Relaxed structures: MgCd4Zn2Te7

One point defect at a time was put into MgCd4Zn2Te7: Mg-on-Zn antisite (site 1 of 2); Te interstitial. The perfect cell has 28 atoms. Its lattice was held, and the atoms relaxed.

MgCd4Zn2Te7 (Imm2), relaxed in HSE06:
{"group": "Imm2", "cell": {"a": 4.531, "b": 4.534, "c": 45.292}, "sites": [["Cd", "2b", 0, 0.5, 0.1409], ["Cd", "2b", 0, 0.5, 0.4294], ["Cd", "2b", 0, 0.5, 0.7155], ["Cd", "2b", 0, 0.5, 0.8548], ["Mg", "2b", 0, 0.5, 0.0027], ["Te", "2a", 0, 0, 0.1035], ["Te", "2a", 0, 0, 0.253], ["Te", "2a", 0, 0, 0.3921], ["Te", "2a", 0, 0, 0.5389], ["Te", "2a", 0, 0, 0.6783], ["Te", "2a", 0, 0, 0.8174], ["Te", "2a", 0, 0, 0.9669], ["Zn", "2b", 0, 0.5, 0.2852], ["Zn", "2b", 0, 0.5, 0.5713]]}

A neutral Mg-on-Zn antisite (site 1 of 2) in MgCd4Zn2Te7 (Imm2), 28-atom cell, relaxed in HSE06:
28
Lattice="-4.5305 -4.5335 0 -4.5305 4.5335 0 2.2653 -2.2668 -22.6458" pbc="T T T"
Mg -2.265 -2.267 -22.509
Mg -2.265 2.267 -22.514
Te -4.533 -2.268 -20.886
Te 0.002 -2.265 -20.886
Zn -4.531 0 -19.431
Zn 0 0 -19.428
Te -2.265 -4.525 -17.98
Te -2.266 -0.008 -17.98
Cd -2.265 -2.267 -16.279
Cd -2.265 2.267 -16.313
Te -4.545 -2.267 -14.616
Te 0.014 -2.267 -14.616
Cd -4.531 0 -12.938
Cd 0 0 -12.937
Te -2.265 -4.462 -11.251
Te -2.265 -0.072 -11.251
Zn -2.265 -2.267 -9.729
Mg -2.265 2.267 -9.729
Te -4.459 -2.267 -8.205
Te -4.602 2.267 -8.205
Cd -4.531 0 -6.521
Cd 0 0 -6.522
Te -6.796 -0.015 -4.841
Te -2.265 0.015 -4.841
Cd -2.265 -2.267 -3.183
Cd -2.265 2.267 -3.144
Te -4.52 -2.265 -1.476
Te -4.541 2.265 -1.476

A neutral Mg-on-Zn antisite (site 1 of 2) in MgCd4Zn2Te7 (Imm2), 28-atom cell, relaxed in PBEsol:
28
Lattice="-4.4889 -4.4931 0 -4.4889 4.4931 0 2.2445 -2.2465 -22.3444" pbc="T T T"
Mg -2.244 -2.247 -22.201
Mg -2.244 2.247 -22.208
Te -4.492 -2.248 -20.574
Te 0.003 -2.245 -20.574
Zn -4.489 0 -19.154
Zn 0 0 -19.151
Te -2.244 -4.483 -17.736
Te -2.245 -0.01 -17.736
Cd -2.244 -2.247 -16.056
Cd -2.244 2.247 -16.099
Te -4.506 -2.247 -14.422
Te 0.017 -2.246 -14.422
Cd -4.489 0 -12.77
Cd 0 0 -12.769
Te -2.244 -4.406 -11.108
Te -2.245 -0.087 -11.108
Zn -2.244 -2.247 -9.605
Mg -2.244 2.247 -9.605
Te -4.402 -2.246 -8.099
Te -4.576 2.246 -8.099
Cd -4.489 0 -6.441
Cd 0 0 -6.442
Te -6.734 -0.02 -4.786
Te -2.244 0.02 -4.786
Cd -2.244 -2.247 -3.16
Cd -2.244 2.247 -3.108
Te -4.475 -2.245 -1.472
Te -4.503 2.245 -1.472

A neutral Mg-on-Zn antisite (site 1 of 2) in MgCd4Zn2Te7 (Imm2), 28-atom cell, relaxed in r2SCAN:
28
Lattice="-4.5238 -4.5278 0 -4.5238 4.5278 0 2.2619 -2.2639 -22.5929" pbc="T T T"
Mg -2.262 2.264 -22.452
Mg -2.262 -2.264 -22.447
Te -4.526 -2.265 -20.822
Te 0.002 -2.262 -20.822
Zn -4.524 0 -19.382
Zn 0 0 -19.379
Te -2.261 -4.519 -17.948
Te -2.263 -0.009 -17.948
Cd -2.262 2.264 -16.284
Cd -2.262 -2.264 -16.247
Te -4.539 -2.264 -14.585
Te 0.015 -2.264 -14.585
Cd -4.524 0 -12.909
Cd 0 0 -12.908
Te -2.262 -4.449 -11.222
Te -2.262 -0.079 -11.222
Zn -2.262 -2.264 -9.71
Mg -2.262 2.264 -9.71
Te -4.445 -2.264 -8.194
Te -4.603 2.264 -8.194
Cd -4.524 0 -6.511
Cd 0 0 -6.511
Te -6.786 -0.017 -4.831
Te -2.262 0.017 -4.831
Cd -2.262 -2.264 -3.176
Cd -2.262 2.264 -3.132
Te -4.512 -2.263 -1.466
Te -4.535 2.263 -1.466

A neutral Te interstitial in MgCd4Zn2Te7 (Imm2), 28-atom cell, relaxed in HSE06:
29
Lattice="-4.5305 -4.5335 0 -4.5305 4.5335 0 2.2653 -2.2668 -22.6458" pbc="T T T"
Mg -2.259 -2.344 -22.523
Mg -2.253 2.206 -22.523
Te -4.522 -2.333 -20.952
Te 0.009 -2.333 -20.957
Zn -4.494 -0.065 -19.521
Zn -0.02 -0.066 -19.521
Te -2.257 -4.597 -18.166
Te -2.257 -0.066 -18.077
Cd -2.255 -2.385 -16.461
Cd -2.257 2.256 -16.465
Te -4.523 -2.331 -14.823
Te 0.011 -2.332 -14.818
Cd -4.36 -0.069 -13.062
Cd -0.151 -0.064 -13.062
Te -2.262 -3.219 -11.786
Te -6.781 -1.469 -11.78
Te -2.255 -0.075 -11.109
Zn -2.256 -2.253 -9.425
Zn -2.257 2.1 -9.42
Te -4.52 -2.344 -8.053
Te -4.523 2.19 -8.052
Cd -4.541 -0.079 -6.381
Cd 0.028 -0.076 -6.38
Te -2.257 -0.074 -4.77
Te -6.787 -0.074 -4.733
Cd -2.25 -2.327 -3.098
Cd -2.262 2.179 -3.097
Te -4.521 -2.336 -1.468
Te -4.521 2.197 -1.452

A neutral Te interstitial in MgCd4Zn2Te7 (Imm2), 28-atom cell, relaxed in PBEsol:
29
Lattice="-4.4889 -4.4931 0 -4.4889 4.4931 0 2.2445 -2.2465 -22.3444" pbc="T T T"
Mg -2.239 -2.329 -22.217
Mg -2.233 2.189 -22.217
Te -4.48 -2.316 -20.639
Te 0.009 -2.316 -20.645
Zn -4.446 -0.067 -19.242
Zn -0.025 -0.071 -19.243
Te -2.236 -4.562 -17.926
Te -2.236 -0.069 -17.818
Cd -2.239 -2.376 -16.238
Cd -6.723 -2.255 -16.239
Te -4.481 -2.315 -14.613
Te 0.008 -2.318 -14.62
Cd -4.327 -0.067 -12.866
Cd -0.148 -0.072 -12.873
Te -2.234 -3.151 -11.664
Te -6.73 -1.483 -11.664
Te -2.234 -0.07 -10.937
Zn -2.231 -2.253 -9.299
Zn -2.237 2.112 -9.299
Te -4.479 -2.317 -7.963
Te -4.479 2.175 -7.954
Cd -4.494 -0.075 -6.309
Cd 0.025 -0.067 -6.31
Te -6.724 -0.071 -4.686
Te -2.234 -0.071 -4.717
Cd -2.226 -2.306 -3.072
Cd -2.244 2.164 -3.072
Te -4.479 -2.316 -1.468
Te -4.479 2.176 -1.444

A neutral Te interstitial in MgCd4Zn2Te7 (Imm2), 28-atom cell, relaxed in r2SCAN:
29
Lattice="-4.5238 -4.5278 0 -4.5238 4.5278 0 2.2619 -2.2639 -22.5929" pbc="T T T"
Mg -2.255 -2.342 -22.465
Mg -2.25 2.204 -22.466
Te -4.515 -2.33 -20.893
Te 0.009 -2.33 -20.897
Zn -4.485 -0.065 -19.477
Zn -0.021 -0.067 -19.476
Te -2.253 -4.592 -18.139
Te -2.253 -0.065 -18.045
Cd -2.249 -2.384 -16.435
Cd -2.257 2.255 -16.437
Te -4.516 -2.331 -14.803
Te 0.01 -2.33 -14.79
Cd -4.354 -0.074 -13.027
Cd -0.15 -0.062 -13.023
Te -2.259 -3.205 -11.749
Te -6.769 -1.477 -11.745
Te -2.254 -0.075 -11.054
Zn -2.253 -2.252 -9.396
Zn -2.254 2.101 -9.392
Te -4.514 -2.341 -8.043
Te -4.516 2.187 -8.042
Cd -4.535 -0.079 -6.372
Cd 0.028 -0.075 -6.372
Te -2.253 -0.073 -4.762
Te -6.777 -0.073 -4.725
Cd -2.246 -2.322 -3.091
Cd -2.26 2.177 -3.091
Te -4.515 -2.333 -1.462
Te -4.515 2.195 -1.444
